Relaxed structures: Ge2SiC

In Ge2SiC, every Ge atom was replaced by Sn or Pb. Each began in the structure of Ge2SiC, and the atoms and the lattice relaxed within its symmetry.

Ge2SiC (P-6m2), unstable to distortion according to a learned potential, relaxed in rev-vdW-DF2 (VASP):
{"group": "P-6m2", "cell": {"a": 3.693, "c": 6.813}, "sites": [["C", "1a", 0, 0, 0], ["Ge", "1d", "1/3", "2/3", 0.5], ["Ge", "1f", "2/3", "1/3", 0.5], ["Si", "1e", "2/3", "1/3", 0]]}

Sn2SiC (P-6m2), unstable to distortion according to a learned potential, relaxed in rev-vdW-DF2 (VASP):
{"group": "P-6m2", "cell": {"a": 4.534, "c": 5.469}, "sites": [["C", "1a", 0, 0, 0], ["Si", "1e", "2/3", "1/3", 0], ["Sn", "1d", "1/3", "2/3", 0.5], ["Sn", "1f", "2/3", "1/3", 0.5]]}

Pb2SiC (P-6m2), unstable to distortion according to a learned potential, relaxed in rev-vdW-DF2 (VASP):
{"group": "P-6m2", "cell": {"a": 4.833, "c": 5.465}, "sites": [["C", "1a", 0, 0, 0], ["Pb", "1d", "1/3", "2/3", 0.5], ["Pb", "1f", "2/3", "1/3", 0.5], ["Si", "1e", "2/3", "1/3", 0]]}
